Computed properties of Hf3SnS6Se2 (Pm)

This crystal was modelled from Hf3ZrS6Se2 (Pm; itself made from HfS2 by substitution) by replacing Zr by Sn.

How was it computed?
Structure relaxed by rev-vdW-DF2 in the program VASP. Also run on that structure: the hybrid HSEsol (VASP) and r2SCAN (VASP).

Computing times, on virtual CPUs of a shared server
Method | k-points | One run
rev-vdW-DF2 (VASP) | 5×9×3 | 2.4 min on 8 CPUs
r2SCAN (VASP) | 5×9×3 | 3.8 min on 8 CPUs
HSEsol (VASP) | 3×5×2 | 5.7 min on 16 CPUs
One run is the wall time to compute the 12-atom cell from scratch, at fixed geometry with those k-points, plus any analysis of its bands, orbitals and charges, which differs between methods.

The formation energy's elemental references include the S8 molecule.

Where are the atoms?
The crystal is monoclinic (Pm). Its primitive cell in POSCAR format:
Hf3SnS6Se2
1.0
0 6.3847 -0.04
3.6605 0 0
0 0.1895 -11.9002
S Se Sn Hf
6 2 1 3
Direct
0.3237 0 0.1142
0.1657 0.5 0.8749
0.3371 0 0.6293
0.6583 0 0.3841
0.6683 0 0.875
0.8407 0.5 0.6277
0.1842 0.5 0.3659
0.8208 0.5 0.1304
0.0015 0 0.4982
0.9972 0 0.9935
0.4928 0.5 0.9936
0.5096 0.5 0.5132

Sn has 4 S at 2.59 to 2.68 and 2 Se at 2.67 Å.

What does the calculation predict?
Property | Method and value
Band gap (eV) | rev-vdW-DF2 gives 0.00, HSEsol gives 0.44, r2SCAN gives 0.14
Formation energy (eV/atom) | rev-vdW-DF2 gives −1.314
Volume per atom (Å³) | rev-vdW-DF2 gives 23.17

It has no band gap in rev-vdW-DF2.